CrInAl2 (I4/mmm)

This crystal was derived from CrGaAl2 (I4/mmm) by replacing Ga by In.

Quantum ESPRESSO relaxed the cell in PBEsol, with GBRV 1.5 ultrasoft PBEsol pseudopotentials, cutoffs of 50 Ry for the orbitals and 400 Ry for the density, and Gaussian smearing of 0.1 eV. A copy was also relaxed with the machine-learned potential PET-OMat-S, r2SCAN (GPAW) and BEEF-vdW (VASP).

Computing times, on virtual CPUs of a shared Intel Xeon server
Method | k-points | One run
PBEsol (Quantum ESPRESSO) | 9×9×4 | 2.3 min on 8 CPUs
BEEF-vdW (VASP) | 9×9×4 | not given
r2SCAN (GPAW) | 9×9×4 | not given
PET-OMat-S | n/a | under 1 s on 1 CPU
PBEsol+DMFT (w2dynamics) | 16×16×16 | not given
One run is the wall time to compute the 8-atom cell from scratch, at fixed geometry with those k-points, plus any analysis of its bands, orbitals and charges, which differs between methods. DMFT's k-points and times are for primitive cells, which can have fewer atoms, and one run covers its bands and all the iterations of its loop.

BEEF-vdW is a GGA with nonlocal correlation for dispersion forces, fitted with surface chemistry in mind. The density of states is a broadened average over interpolated bands, and can be 20% or more from the value at the Fermi level itself. Bulk CrInAl2 was computed with one antiparallel order, which can lower its symmetry. At its relaxed geometry under PBEsol, the parallel order ends about 135 meV per magnetic atom higher, and no other order was tried.

Property | PBEsol | PET-OMat-S | r2SCAN | BEEF-vdW
Formation energy (eV/atom) | 0.087 | 0.119 | −0.004 | 0.104
Volume per atom (Å³) | 16.00 | 16.12 | 16.88 | 16.92
Bulk modulus (GPa) | n/a | 85 | n/a | n/a
Density of states within 0.4 eV of E_F (states/eV per atom) | 0.39 | n/a | 0.29 | 0.38

It has no band gap in PBEsol, and the states at the Fermi level are mainly Cr d. Dynamical mean-field theory (PBEsol+DMFT in w2dynamics; U = 4.5 eV and J = 0.7 eV on Cr d) describes the paramagnet at 600 K. Such results depend on U and J. The paramagnet is a bad metal, in which d electrons of Cr scatter too strongly to form quasiparticles, so it has no mass enhancement. It has unscreened d moments of up to 2.0 μB.

At 0 K, PET-OMat-S finds no imaginary vibration in a supercell of 32 atoms. In PBEsol it is unstable against its elements.

data_CrInAl2
_symmetry_space_group_name_H-M 'I4/mmm'
_symmetry_Int_Tables_number 139
_cell_length_a 3.913
_cell_length_b 3.913
_cell_length_c 8.36
_cell_angle_alpha 90
_cell_angle_beta 90
_cell_angle_gamma 90
loop_
_atom_site_label
_atom_site_fract_x
_atom_site_fract_y
_atom_site_fract_z
Al1 0 0.5 0.25
Cr1 0 0 0
In1 0 0 0.5